Computed properties of Pb3SiGe4 (P3m1)

Pb3SiGe4 was built from Sn3SiGe4 (P3m1; itself made from Ge by substitution) by replacing Sn by Pb.

We optimised the atoms and lattice with plane-wave PBE in GPAW, keeping the symmetry. For comparison we relaxed it with the machine-learned potential SevenNet-0.

Computing times, on virtual CPUs of a shared server
Method | k-points | One run
PBE (GPAW) | 9×9×3 | 81 s on 6 CPUs
r2SCAN+SOC (VASP) | 9×9×3 | not given
SevenNet-0 | n/a | under 1 s on 1 CPU
One run is the wall time to compute the 8-atom cell from scratch, at fixed geometry with those k-points, plus any analysis of its bands, orbitals and charges, which differs between methods.

The cell's proportions changed by 33% as it relaxed. A machine-learned potential finds that this structure, once disturbed, distorts and gains at least 66 meV per atom. The density of states is a broadened average over interpolated bands, and can be 20% or more from the value at the Fermi level itself.

{"space_group": "P3m1 (No. 156)", "abc_angstrom": [3.909, 3.909, 17.315], "angles": [90, 90, 120], "sites": [["Si", "1a", 0, 0, 0.3334], ["Ge", "1b", 0.3333, 0.6667, 0.3813], ["Ge", "1b", 0.3333, 0.6667, 0.1353], ["Ge", "1c", 0.6667, 0.3333, 0.6378], ["Ge", "1a", 0, 0, 0.1923], ["Pb", "1b", 0.3333, 0.6667, 0.5424], ["Pb", "1b", 0.3333, 0.6667, 0.9704], ["Pb", "1c", 0.6667, 0.3333, 0.807]]}

At 0 K, SevenNet-0 finds a vibration that is very soft or unstable. In PBE it is unstable against its elements.

Property | PBE | SevenNet-0
Formation energy (eV/atom) | 0.219 | 0.169
Volume per atom (Å³) | 28.64 | 28.00
Density of states at E_F (states/eV per atom) | 0.34 | n/a

It has no band gap in PBE, and the states at the Fermi level are mainly Pb p and Ge p.